Relaxed structures: SnO2

The crystal structure of SnO2 was changed from P3221 to P6222, rutile or P3121. The composition was held, and the atoms and the lattice relaxed within each structure's symmetry.

SnO2 (P6222), unstable to distortion according to a learned potential, relaxed in PBEsol (VASP):
{"group": "P6_222", "cell": {"a": 5.98, "c": 6.588}, "sites": [["O", "6j", 0.1971, 0.3943, 0.5], ["Sn", "3c", 0, 0.5, "2/3"]]}
